Computed properties of Ca4Mg3CoS8 (Fmm2)

Ca4Mg3CoS8 was built from BaMgS2 (Pmmn) by replacing Ba by Ca, then replacing 25% of the Mg by Co in an ordered pattern.

Structure relaxed by r2SCAN in the program VASP. Also run on that structure: the hybrid HSE06 (VASP). Relaxed separately: PBEsol (VASP).

Computing times, on virtual CPUs of a shared AMD EPYC server
Method | k-points | One run
r2SCAN (VASP) | 6×6×6 | not given
PBEsol (VASP) | 6×6×6 | not given
HSE06 (VASP) | 3×3×3 | not given
PBEsol+DMFT (w2dynamics) | 6×6×6 | 36 min on 8 CPUs
One run is the wall time to compute the 16-atom cell from scratch, at fixed geometry with those k-points, plus any analysis of its bands, orbitals and charges, which differs between methods. DMFT's k-points and times are for primitive cells, which can have fewer atoms, and one run covers its bands and all the iterations of its loop.

The formation energy's elemental references include the S8 molecule. The spins were started parallel, and another order may lie lower.

The crystal is orthorhombic (Fmm2). Its primitive cell in extended XYZ format, in Å:
16
Lattice="-3.8329 4.873 0 -3.8329 -4.873 0 3.8329 0 9.0456" pbc="T T T"
Co 0 0 5.327
Mg -3.833 0 5.366
Mg -1.916 -2.437 3.729
Mg -1.916 2.437 3.729
S 0 0 7.661
S -3.833 0 7.802
S -1.916 -2.437 1.271
S -1.916 2.437 1.271
S 0 2.421 5.328
S 0 -2.421 5.328
S -5.819 0 3.796
S -1.846 0 3.796
Ca 0 0 1.462
Ca -3.833 0 1.377
Ca -1.916 -2.437 7.56
Ca -1.916 2.437 7.56

At 0 K, the machine-learned potential PET-OMat-S finds it unstable against strain. Its r2SCAN energy of mixing from CaMgS2 and CaCoS2 in the Pmmn structure is +6 meV/atom.

Band gap (eV): r2SCAN gives 0.77, HSE06 gives 2.36, PBEsol gives 0.42
Formation energy (eV/atom): r2SCAN gives −1.728
Spin moment per atom (μB): r2SCAN gives 0.19, HSE06 gives 0.19, PBEsol gives 0.06
Volume per atom (Å³): r2SCAN gives 21.12
Harmonic-mean hole mass (m_e): r2SCAN gives 1.24

In r2SCAN the valence edge is mainly S p and Co d; the conduction edge is mainly Co d. Dynamical mean-field theory (PBEsol+DMFT in w2dynamics; U = 7.3 eV and J = 0.88 eV on Co d; a static U of 3 eV on S p) describes the paramagnet at 600 K. Such results depend on U and J, and a gap is typically 0.6 eV off. The paramagnet is an insulator, whose states are 69% Co d just below the gap and 43% just above. It has a gap of about 2.1 eV and unscreened d moments of up to 2.8 μB.